Relaxed structures: Cs2NaTlF6

In Cs2NaTlF6, every Tl atom was replaced by Al or Ga. Each began in the structure of Cs2NaTlF6, and the atoms and the lattice relaxed within its symmetry.

Cs2NaTlF6 (Fm-3m), relaxed in GAM (VASP):
{"group": "Fm-3m", "cell": {"a": 9.19}, "sites": [["Cs", "8c", 0.25, 0.25, 0.25], ["F", "24e", 0, 0, 0.2593], ["Na", "4a", 0, 0, 0], ["Tl", "4b", 0, 0, 0.5]]}

Cs2NaTlF6 (Fm-3m), relaxed in MS2 (GPAW):
{"group": "Fm-3m", "cell": {"a": 9.019}, "sites": [["Cs", "8c", 0.25, 0.25, 0.25], ["F", "24e", 0, 0, 0.2585], ["Na", "4a", 0, 0, 0], ["Tl", "4b", 0, 0, 0.5]]}

Cs2NaTlF6 (Fm-3m), relaxed in B3LYP (our DFT code):
{"group": "Fm-3m", "cell": {"a": 9.16}, "sites": [["Cs", "8c", 0.25, 0.25, 0.25], ["F", "24e", 0, 0, 0.2605], ["Na", "4a", 0, 0, 0], ["Tl", "4b", 0, 0, 0.5]]}

Cs2NaTlF6 (Fm-3m), relaxed in vdW-DF-cx (SIESTA):
{"group": "Fm-3m", "cell": {"a": 8.995}, "sites": [["Cs", "8c", 0.25, 0.25, 0.25], ["F", "24e", 0, 0, 0.2554], ["Na", "4a", 0, 0, 0], ["Tl", "4b", 0, 0, 0.5]]}

Cs2NaAlF6 (Fm-3m), relaxed in GAM (VASP):
{"group": "Fm-3m", "cell": {"a": 8.774}, "sites": [["Al", "4b", 0, 0, 0.5], ["Cs", "8c", 0.25, 0.25, 0.25], ["F", "24e", 0, 0, 0.2882], ["Na", "4a", 0, 0, 0]]}

Cs2NaAlF6 (Fm-3m), relaxed in MS2 (GPAW):
{"group": "Fm-3m", "cell": {"a": 8.635}, "sites": [["Al", "4b", 0, 0, 0.5], ["Cs", "8c", 0.25, 0.25, 0.25], ["F", "24e", 0, 0, 0.2855], ["Na", "4a", 0, 0, 0]]}

Cs2NaAlF6 (Fm-3m), relaxed in B3LYP (our DFT code):
{"group": "Fm-3m", "cell": {"a": 8.748}, "sites": [["Al", "4b", 0, 0, 0.5], ["Cs", "8c", 0.25, 0.25, 0.25], ["F", "24e", 0, 0, 0.2889], ["Na", "4a", 0, 0, 0]]}

Cs2NaAlF6 (Fm-3m), relaxed in vdW-DF-cx (SIESTA):
{"group": "Fm-3m", "cell": {"a": 8.557}, "sites": [["Al", "4b", 0, 0, 0.5], ["Cs", "8c", 0.25, 0.25, 0.25], ["F", "24e", 0, 0, 0.2818], ["Na", "4a", 0, 0, 0]]}

Cs2NaGaF6 (Fm-3m), relaxed in r2SCAN (our DFT code):
{"group": "Fm-3m", "cell": {"a": 8.676}, "sites": [["Cs", "8c", 0.25, 0.25, 0.25], ["F", "24e", 0, 0, 0.279], ["Ga", "4b", 0, 0, 0.5], ["Na", "4a", 0, 0, 0]]}

Cs2NaGaF6 (Fm-3m), relaxed in GAM (VASP):
{"group": "Fm-3m", "cell": {"a": 8.873}, "sites": [["Cs", "8c", 0.25, 0.25, 0.25], ["F", "24e", 0, 0, 0.2792], ["Ga", "4b", 0, 0, 0.5], ["Na", "4a", 0, 0, 0]]}

Cs2NaGaF6 (Fm-3m), relaxed in MS2 (GPAW):
{"group": "Fm-3m", "cell": {"a": 8.749}, "sites": [["Cs", "8c", 0.25, 0.25, 0.25], ["F", "24e", 0, 0, 0.2781], ["Ga", "4b", 0, 0, 0.5], ["Na", "4a", 0, 0, 0]]}

Cs2NaGaF6 (Fm-3m), relaxed in HSE06 (our DFT code):
{"group": "Fm-3m", "cell": {"a": 8.758}, "sites": [["Cs", "8c", 0.25, 0.25, 0.25], ["F", "24e", 0, 0, 0.2808], ["Ga", "4b", 0, 0, 0.5], ["Na", "4a", 0, 0, 0]]}

Cs2NaGaF6 (Fm-3m), relaxed in B3LYP (our DFT code):
{"group": "Fm-3m", "cell": {"a": 8.837}, "sites": [["Cs", "8c", 0.25, 0.25, 0.25], ["F", "24e", 0, 0, 0.2812], ["Ga", "4b", 0, 0, 0.5], ["Na", "4a", 0, 0, 0]]}

Cs2NaGaF6 (Fm-3m), relaxed in vdW-DF-cx (SIESTA):
{"group": "Fm-3m", "cell": {"a": 8.653}, "sites": [["Cs", "8c", 0.25, 0.25, 0.25], ["F", "24e", 0, 0, 0.2749], ["Ga", "4b", 0, 0, 0.5], ["Na", "4a", 0, 0, 0]]}
